Magnetic moments of NaCoMn2O6 (C2/m)

The starting structure is that of LiCo3O6 (C2/m), with the Co on one of its sites replaced by Mn, and Li replaced by Na.

VASP relaxed the atoms and the lattice in PBE+U, with PBE PAW potentials (O, Na_pv, Mn_pv, Co), a 520 eV cutoff, Gaussian smearing of 0.05 eV, U = 3.9 eV on Mn d, U = 3.32 eV on Co d and 6×6×4 k-points along the computed cell's own vectors. r2SCAN was run once at that geometry, with no U, from the same starting spins. The spins are collinear and spin–orbit coupling is left out, so no moment has an orbital part. An atom's moment is the part within a sphere round it, so the atoms' moments needn't add up to the cell's. In a test, such moments on V to Ni lay typically 0.2 to 0.4 μB from measured ordered moments. In a test, a search of spin orders like the one below ended with antiparallel spins for three in four known antiferromagnets, and with parallel ones for seven in eight ferromagnets.

Computing times, on virtual CPUs of a shared Intel Xeon server
Method | k-points | Work | Runs | Total CPU time
PBE+U (VASP) | 6×6×4 | 1 cell of 10 atoms, relaxed | 32 | 16 h
r2SCAN (VASP) | 6×6×4 | 1 cell of 10 atoms, fixed geometry | 1 | 19 min
A total includes any relaxation, mostly from another method's geometry, and further runs for band edges, spin states, other properties or references, whose cells and meshes can differ.

The PBE+U formation energy is against the pure elements, each relaxed by the same method but with no U on Mn or Co. It includes the fitted corrections of Wang et al. (2021) that the Materials Project uses: −0.687 eV for each O, −1.668 eV for each Mn and −1.638 eV for each Co. In a test on known compounds, such values lay typically 0.05 eV per atom from measured enthalpies, and over 0.18 in one case of ten. It doesn't show whether the crystal is stable against other compounds.

The crystal is monoclinic (C2/m). Its 10-atom cell in POSCAR format:
NaCoMn2O6
1.0
2.4808 -4.3019 -0.0528
2.4808 4.3019 -0.0528
-1.7618 0 5.7827
O Na Mn Co
6 1 2 1
Direct
0.0687 0.3991 0.6733
0.9313 0.6009 0.3267
0.6009 0.9313 0.3267
0.3991 0.0687 0.6733
0.2712 0.2712 0.3263
0.7288 0.7288 0.6737
0.5 0.5 0
0.3326 0.6674 0.5
0.6674 0.3326 0.5
0 0 0.5

Spin moments in μB, in the same order of atoms:
PBE+U: −0.06 −0.06 −0.06 −0.06 −0.08 −0.08 0.00 3.16 3.16 0.06
r2SCAN: 0.00 0.00 0.00 0.00 −0.02 −0.02 0.00 2.94 2.94 0.06

Property | Method and value
Net spin moment of the 10-atom cell | PBE+U gives 6.00 μB, r2SCAN gives 6.00 μB
Formation energy | PBE+U gives −1.811 eV/atom
Volume | PBE+U gives 12.26 Å³ per atom

In PBE+U the state given has parallel spins, and a gap at the computed k-points. Its spins started with sizes of 5 μB on Mn and 0.6 μB on Co. The crystal was first relaxed from a start with parallel spins, and two other patterns of signs were then tried at that geometry. The first state is the one given. The nearest other had antiparallel spins that cancel, and lay within 1 meV per atom of Mn of it, above or below. So small a difference leaves the true order open. The same was done from high starting moments on Co, which ended 62 meV per atom higher, with up to 3.1 μB on Co. The relaxation kept the symmetry of the atoms and their starting spins. Any distortions of under 0.02 Å were then averaged out.